Orthorhombic MgCd3Ga5 from first principles

MgCd3Ga5 was built from MgZn8 (I4/mmm) by replacing Zn by Cd, then replacing 62.5% of the Cd by Ga in an ordered pattern.

PBEsol: plane-wave DFT, gave the structure
HSE06: hybrid DFT, relaxed for itself
SevenNet-l3i5: machine-learned potential, relaxed for itself
r2SCAN: meta-GGA DFT, relaxed for itself

Computing times, on virtual CPUs of a shared AMD EPYC server
Method | k-points | One run
PBEsol | 8×8×8 | 1.8 min on 1 CPU
r2SCAN | 8×8×8 | 1.7 min on 1 CPU
HSE06 | 8×8×8 | 82 s on 16 CPUs
HISS | 8×8×8 | 87 s on 16 CPUs
SevenNet-l3i5 | n/a | under 1 s on 1 CPU
One run is the wall time to compute the 9-atom cell from scratch, at fixed geometry with those k-points, plus any analysis of its bands, orbitals and charges, which differs between methods.

PBEsol: This metal's shear constants change too much with the k-mesh or smearing to give. HSE06 tends to make a metal's bands too wide and its moments too large, so a GGA is often nearer to measurement. The density of states is a broadened average over interpolated bands, and can be 20% or more from the value at the Fermi level itself.

The crystal is orthorhombic (Fmm2). Its primitive cell in POSCAR format:
MgCd3Ga5
1.0
-4.5289 4.5289 2.1059
4.5289 -4.5289 2.1059
4.5188 4.5188 -2.1059
Mg Ga Cd
1 5 3
Direct
0.0009 0.9991 0
0.3347 0.3299 0.6646
0.6701 0.6653 0.3354
0.3366 0.6634 0
0.9914 0.6688 0.6601
0.3312 0.0086 0.3399
0.6691 0.3309 0
0.0006 0.3346 0.3352
0.6654 0.9994 0.6648

Property | Method and value
Formation energy (eV/atom) | PBEsol gives 0.005, HSE06 gives 0.029, SevenNet-l3i5 gives 0.006, r2SCAN gives 0.070
Volume per atom (Å³) | PBEsol gives 19.15, HSE06 gives 20.04, SevenNet-l3i5 gives 20.83, r2SCAN gives 19.50
Bulk modulus (GPa) | PBEsol gives 57
Density of states within 0.4 eV of E_F (states/eV per atom) | PBEsol gives 0.38, HSE06 gives 0.35, r2SCAN gives 0.37

It has no band gap in PBEsol. It has none in HSE06 or HISS either.

At 0 K, PBEsol finds no imaginary vibration at the zone centre, though SevenNet-l3i5 finds a vibration that is very soft or unstable. Its PBEsol energy of mixing from MgCd8 and MgGa8 in the I4/mmm structure is +30 meV/atom.